BaCaMg2Bi4 (Imma)

This crystal was built from BaMgBi2 (P4/nmm) by replacing 50% of the Ba by Ca in an ordered pattern.

How was it computed?
r2SCAN: meta-GGA DFT (VASP), gave the structure
PBEsol: plane-wave DFT (Quantum ESPRESSO), relaxed for itself
SevenNet-0: machine-learned potential, relaxed for itself

Computing times, on virtual CPUs of a shared AMD EPYC server
Method | k-points | One run
r2SCAN (VASP) | 4×4×4 | not given
r2SCAN (GPAW) | 4×4×4 | 4 h on 8 CPUs
PBEsol (Quantum ESPRESSO) | 4×4×4 | not given
HSE06 (VASP) | 2×2×2 | not given
SevenNet-0 | n/a | under 1 s on 1 CPU
One run is the wall time to compute the 16-atom cell from scratch, at fixed geometry with those k-points, plus any analysis of its bands, orbitals and charges, which differs between methods.

Where are the atoms?
The crystal is orthorhombic (Imma). Its primitive cell in POSCAR format:
BaCaMg2Bi4
1.0
-4.6316 4.6316 0
-4.63 -4.63 0
4.6308 -0.0008 12.1424
Mg Ca Ba Bi
4 2 2 8
Direct
0.0001 0 0
0.4999 0.5 0
0.0001 0.5 0
0.4999 0 0
0.8937 0.8937 0.2874
0.6063 0.1063 0.7126
0.3862 0.3862 0.2724
0.1138 0.6138 0.7276
0.25 0.2421 0.5
0.75 0.7579 0.5
0.25 0.7579 0.5
0.75 0.2421 0.5
0.1738 0.1738 0.8476
0.6741 0.6741 0.8483
0.3262 0.8262 0.1524
0.8259 0.3259 0.1517

What is known of its stability?
At 0 K, SevenNet-0 finds no imaginary vibration in a supercell of 64 atoms. Its r2SCAN energy of mixing from BaMgBi2 and CaMgBi2 in the P4/nmm structure is +14 meV/atom.

What does the calculation predict?
Property | Method and value
Formation energy (eV/atom) | r2SCAN gives −0.702, PBEsol gives −0.599, SevenNet-0 gives −0.598
Volume per atom (Å³) | r2SCAN gives 32.55, PBEsol gives 31.30, SevenNet-0 gives 33.37
Bulk modulus (GPa) | SevenNet-0 gives 25

It has no band gap in r2SCAN. mBJ in the program VASP has no result, as it failed a test of convergence. The hybrid PBE0 in the program VASP has no result, as it ends with partly filled bands, in which exact exchange at long range can trap a run.